Relaxed structures: Y5Bi4S

Films of Y5Bi4S with (110) faces were cut to different thicknesses. Each has the bulk's composition, and bare surfaces. Indices refer to the conventional cell of the ordered crystal (I4/m). The in-plane lattice was held at the bulk's, and all atoms relaxed.

The (110) surface of Y5Bi4S (I4/m), 6.8 Å film, relaxed in r2SCAN:
10
Lattice="7.5598 0.001 0 -2.557 5.6667 0 0 0 18.3858" pbc="T T F"
Bi -0.098 3.456 6.311
Y 1.212 0.637 6.857
Bi 3.862 1.832 7.511
Y 2.314 4.544 8.017
S -0.034 0.075 9.193
Y -1.312 2.908 9.193
Y 2.621 1.273 10.369
Bi 1.074 3.985 10.875
Y 3.723 5.18 11.529
Bi 5.033 2.361 12.074

The (110) surface of Y5Bi4S (I4/m), 6.8 Å film, relaxed in PBEsol:
10
Lattice="7.4579 -0.0003 0 -2.5234 5.5923 0 0 0 18.3858" pbc="T T F"
Bi -0.095 3.411 6.345
Y 1.18 0.621 6.882
Bi 3.829 1.816 7.476
Y 2.308 4.495 8.073
S -0.033 0.074 9.193
Y -1.295 2.87 9.193
Y 2.561 1.244 10.313
Bi 1.039 3.923 10.91
Y 3.688 5.118 11.504
Bi 4.963 2.328 12.04

The (110) surface of Y5Bi4S (I4/m), 13.6 Å film, relaxed in r2SCAN:
20
Lattice="7.5598 0.001 0 -2.557 5.6667 0 0 0 25.184" pbc="T T F"
Bi -0.067 3.47 6.223
Y 1.207 0.634 6.821
Bi 3.814 1.811 7.582
Y 2.358 4.564 7.953
Y -1.301 2.913 9.069
S 7.489 0.059 9.152
Y 2.378 1.163 10.471
Bi 1.148 4.018 10.635
Bi 4.956 2.326 11.841
Y 3.816 5.222 11.769
Bi 1.258 0.657 13.343
Y -0.159 3.428 13.415
Bi 2.509 4.632 14.549
Y 3.836 1.82 14.713
S -1.275 2.925 16.032
Y 7.515 0.07 16.115
Y 1.299 4.086 17.231
Bi 2.4 1.173 17.602
Y 5.008 2.349 18.363
Bi 3.724 5.18 18.961

The (110) surface of Y5Bi4S (I4/m), 13.6 Å film, relaxed in PBEsol:
20
Lattice="7.4579 -0.0003 0 -2.5234 5.5923 0 0 0 25.184" pbc="T T F"
Bi -0.061 3.426 6.302
Y 1.173 0.618 6.895
Bi 3.78 1.794 7.611
Y 2.361 4.519 8.038
Y -1.275 2.879 9.127
S 7.383 0.054 9.204
Y 2.321 1.136 10.466
Bi 1.138 3.968 10.686
Bi 4.862 2.282 11.85
Y 3.788 5.163 11.769
Bi 1.268 0.661 13.334
Y -0.182 3.372 13.415
Bi 2.468 4.568 14.498
Y 3.809 1.807 14.718
S -1.253 2.889 15.98
Y 7.404 0.064 16.057
Y 1.245 4.016 17.146
Bi 2.35 1.149 17.573
Y 4.956 2.325 18.289
Bi 3.668 5.109 18.882

The (110) surface of Y5Bi4S (I4/m), 20.4 Å film, relaxed in r2SCAN:
30
Lattice="7.5598 0.001 0 -2.557 5.6667 0 0 0 31.9822" pbc="T T F"
Bi -0.068 3.469 6.176
Y 1.203 0.633 6.779
Bi 3.818 1.812 7.522
Y 2.357 4.563 7.911
Y -1.296 2.915 9.018
S 7.482 0.056 9.116
Y 2.392 1.169 10.404
Bi 1.148 4.018 10.6
Bi 4.96 2.328 11.794
Y 3.801 5.215 11.759
Bi 1.278 0.666 13.261
Y -0.157 3.429 13.392
Bi 2.476 4.617 14.573
Y 3.857 1.83 14.693
Y -0.034 0.075 15.991
S -1.312 2.908 15.991
Y 1.079 3.987 17.29
Bi 2.46 1.2 17.409
Y 5.093 2.388 18.59
Bi 3.658 5.15 18.721
Y 1.134 0.602 20.223
Bi -0.025 3.489 20.188
Bi 3.787 1.799 21.383
Y 2.543 4.648 21.579
S 0.01 0.094 22.866
Y 6.232 2.902 22.964
Y 2.579 1.253 24.072
Bi 1.118 4.004 24.46
Y 3.732 5.184 25.203
Bi 5.004 2.348 25.806

The (110) surface of Y5Bi4S (I4/m), 20.4 Å film, relaxed in PBEsol:
30
Lattice="7.4579 -0.0003 0 -2.5234 5.5923 0 0 0 31.9822" pbc="T T F"
Bi -0.062 3.426 6.304
Y 1.169 0.616 6.903
Bi 3.784 1.796 7.598
Y 2.361 4.519 8.047
Y -1.269 2.881 9.124
S 7.377 0.052 9.22
Y 2.338 1.143 10.448
Bi 1.138 3.968 10.701
Bi 4.871 2.286 11.847
Y 3.775 5.158 11.807
Bi 1.289 0.67 13.298
Y -0.18 3.373 13.445
Bi 2.44 4.555 14.572
Y 3.827 1.815 14.736
Y -0.033 0.074 15.991
S -1.295 2.87 15.991
Y 1.041 3.924 17.246
Bi 2.428 1.184 17.411
Y 5.048 2.366 18.537
Bi 3.579 5.069 18.685
Bi -0.002 3.453 20.135
Y 1.093 0.582 20.175
Bi 3.73 1.772 21.281
Y 2.53 4.596 21.534
S 0.015 0.095 22.762
Y 6.137 2.858 22.858
Y 2.507 1.22 23.936
Bi 1.085 3.943 24.384
Y 3.699 5.123 25.079
Bi 4.931 2.313 25.678
